Crystal record: Co2Ni3Si10 (I4/mmm)

The starting structure is that of NiSi2 (Fm-3m), with 2/5 of the Ni replaced by Co in one ordered arrangement.

Method
Structure relaxed by PBEsol in a DFT program. Relaxed separately: the machine-learned potential PET-OMat-S and r2SCAN.

Computing times, on virtual CPUs of a shared Intel Xeon (Granite Rapids) server
Method | k-points | One run
PBEsol | 8×8×8 | 2.4 min on 1 CPU
r2SCAN | 8×8×8 | 2 min on 1 CPU
PET-OMat-S | n/a | under 1 s on 1 CPU
One run is the wall time to compute the 15-atom cell from scratch, at fixed geometry with those k-points, plus any analysis of its bands, orbitals and charges, which differs between methods.

The density of states is a broadened average over interpolated bands, and can be 20% or more from the value at the Fermi level itself. The properties listed below are for a state with no moment on Co or Ni.

Structure
data_Co2Ni3Si10
_symmetry_space_group_name_H-M 'I4/mmm'
_symmetry_Int_Tables_number 139
_cell_length_a 3.779
_cell_length_b 3.779
_cell_length_c 26.7
_cell_angle_alpha 90
_cell_angle_beta 90
_cell_angle_gamma 90
loop_
_atom_site_label
_atom_site_fract_x
_atom_site_fract_y
_atom_site_fract_z
Si1 0 0.5 0.25
Si2 0 0.5 0.1519
Si3 0 0.5 0.0506
Co1 0 0 0.3008
Ni1 0 0 0.0994
Ni2 0 0 0.5

Properties
Property | PBEsol | PET-OMat-S | r2SCAN
Formation energy (eV/atom) | −0.533 | −0.409 | −0.411
Volume per atom (Å³) | 12.71 | 13.03 | 12.70
Bulk modulus (GPa) | 176 | 148 | n/a
Density of states within 0.4 eV of E_F (states/eV per atom) | 0.21 | n/a | 0.17
Shear modulus (GPa) | 78 | 50 | n/a
Highest phonon at Γ (cm⁻¹) | 429 | 391 | n/a

It has no band gap in PBEsol. The tight-binding model GFN1-xTB disagrees on the volume per atom, giving 14.37 Å³.

Stability
At 0 K, PBEsol finds no imaginary vibration at the zone centre.